Relaxed structures: LaPb3

In LaPb3, every Pb atom was replaced by Pd or Sn. Each began in the structure of LaPb3, and the atoms and the lattice relaxed within its symmetry.

LaPb3 (Pm-3m), relaxed in rev-vdW-DF2 (CP2K):
{"group": "Pm-3m", "cell": {"a": 5.005}, "sites": [["La", "1a", 0, 0, 0], ["Pb", "3c", 0, 0.5, 0.5]]}

LaPd3 (Pm-3m), relaxed in rev-vdW-DF2 (CP2K):
{"group": "Pm-3m", "cell": {"a": 4.225}, "sites": [["La", "1a", 0, 0, 0], ["Pd", "3c", 0, 0.5, 0.5]]}

LaSn3 (Pm-3m), relaxed in rev-vdW-DF2 (CP2K):
{"group": "Pm-3m", "cell": {"a": 4.876}, "sites": [["La", "1a", 0, 0, 0], ["Sn", "3c", 0, 0.5, 0.5]]}

LaSn3 (Pm-3m), held on the lattice of LaPb3, relaxed in PBE (VASP):
{"group": "Pm-3m", "cell": {"a": 4.976}, "sites": [["La", "1a", 0, 0, 0], ["Sn", "3c", 0, 0.5, 0.5]]}

LaSn3 (Pm-3m), held on the lattice of LaPb3, relaxed in r2SCAN (GPAW):
{"group": "Pm-3m", "cell": {"a": 4.942}, "sites": [["La", "1a", 0, 0, 0], ["Sn", "3c", 0, 0.5, 0.5]]}

LaSn3 (Pm-3m), held on the lattice of LaPb3, relaxed in rev-vdW-DF2 (CP2K):
{"group": "Pm-3m", "cell": {"a": 5.005}, "sites": [["La", "1a", 0, 0, 0], ["Sn", "3c", 0, 0.5, 0.5]]}
